Relaxed structures: Ni3CuAl2

Films of Ni3CuAl2 with (100) faces were cut to different thicknesses. Each has the bulk's composition, and bare surfaces. Indices refer to the conventional cell of the ordered crystal (Cmmm). The in-plane lattice was held at the bulk's, and all atoms relaxed.

The (100) surface of Ni3CuAl2 (Cmmm), 3.5 Å film, relaxed in r2SCAN:
12
Lattice="11.2641 0 0 0 3.5216 0 0 0 14.7317" pbc="T T F"
Cu 0 1.761 6.295
Al 1.946 0 6.392
Al 9.318 0 6.392
Ni 3.833 1.761 6.716
Ni 7.431 1.761 6.716
Ni 5.632 0 6.851
Ni 0 0 7.88
Ni 1.799 1.761 8.015
Ni 9.465 1.761 8.015
Al 3.686 0 8.339
Al 7.578 0 8.339
Cu 5.632 1.761 8.437

The (100) surface of Ni3CuAl2 (Cmmm), 3.5 Å film, relaxed in PBEsol:
12
Lattice="11.2413 0 0 0 3.5176 0 0 0 14.7317" pbc="T T F"
Cu 0 1.759 6.294
Al 1.943 0 6.378
Al 9.298 0 6.378
Ni 3.828 1.759 6.726
Ni 7.413 1.759 6.726
Ni 5.621 0 6.85
Ni 0 0 7.882
Ni 1.793 1.759 8.006
Ni 9.449 1.759 8.006
Al 3.678 0 8.354
Al 7.564 0 8.354
Cu 5.621 1.759 8.438

The (100) surface of Ni3CuAl2 (Cmmm), 5.2 Å film, relaxed in r2SCAN:
18
Lattice="11.2641 0 0 0 3.5216 0 0 0 16.4634" pbc="T T F"
Al 1.897 0 6.51
Ni 5.632 0 6.517
Al 9.367 0 6.51
Cu 0 1.761 6.574
Ni 3.729 1.761 6.576
Ni 7.535 1.761 6.576
Ni 0 0 8.232
Al 3.904 0 8.232
Al 7.36 0 8.232
Ni 1.876 1.761 8.232
Cu 5.632 1.761 8.232
Ni 9.388 1.761 8.232
Ni 5.632 0 9.946
Cu 0 1.761 9.889
Ni 3.729 1.761 9.888
Ni 7.535 1.761 9.888
Al 1.897 0 9.953
Al 9.367 0 9.953

The (100) surface of Ni3CuAl2 (Cmmm), 5.2 Å film, relaxed in PBEsol:
18
Lattice="11.2413 0 0 0 3.5176 0 0 0 16.4634" pbc="T T F"
Al 1.888 0 6.498
Ni 5.621 0 6.514
Al 9.353 0 6.498
Cu 0 1.759 6.577
Ni 3.726 1.759 6.581
Ni 7.516 1.759 6.581
Ni 0 0 8.232
Al 3.897 0 8.232
Al 7.344 0 8.232
Ni 1.871 1.759 8.232
Cu 5.621 1.759 8.232
Ni 9.37 1.759 8.232
Ni 5.621 0 9.95
Cu 0 1.759 9.886
Ni 3.726 1.759 9.883
Ni 7.516 1.759 9.883
Al 1.888 0 9.966
Al 9.353 0 9.966

The (100) surface of Ni3CuAl2 (Cmmm), 6.9 Å film, relaxed in r2SCAN:
24
Lattice="11.2641 0 0 0 3.5216 0 0 0 18.1951" pbc="T T F"
Al 1.933 0 6.481
Al 9.331 0 6.481
Cu 0 1.761 6.496
Ni 5.632 0 6.586
Ni 3.774 1.761 6.604
Ni 7.49 1.761 6.604
Ni 0 0 8.112
Ni 1.887 1.761 8.198
Ni 9.377 1.761 8.198
Al 3.877 0 8.268
Al 7.388 0 8.268
Cu 5.632 1.761 8.313
Al 1.756 0 9.927
Al 9.509 0 9.927
Cu 0 1.761 9.882
Ni 3.745 1.761 9.997
Ni 7.519 1.761 9.997
Ni 5.632 0 10.083
Ni 0 0 11.609
Ni 1.858 1.761 11.591
Ni 9.407 1.761 11.591
Al 3.699 0 11.714
Al 7.565 0 11.714
Cu 5.632 1.761 11.699

The (100) surface of Ni3CuAl2 (Cmmm), 6.9 Å film, relaxed in PBEsol:
24
Lattice="11.2413 0 0 0 3.5176 0 0 0 18.1951" pbc="T T F"
Al 1.925 0 6.47
Al 9.316 0 6.47
Cu 0 1.759 6.5
Ni 5.621 0 6.585
Ni 3.771 1.759 6.609
Ni 7.47 1.759 6.609
Ni 0 0 8.116
Ni 1.881 1.759 8.197
Ni 9.361 1.759 8.197
Al 3.871 0 8.269
Al 7.37 0 8.269
Cu 5.621 1.759 8.314
Al 1.75 0 9.926
Al 9.492 0 9.926
Cu 0 1.759 9.882
Ni 3.74 1.759 9.998
Ni 7.501 1.759 9.998
Ni 5.621 0 10.079
Ni 0 0 11.61
Ni 1.85 1.759 11.587
Ni 9.392 1.759 11.587
Al 3.695 0 11.725
Al 7.546 0 11.725
Cu 5.621 1.759 11.695
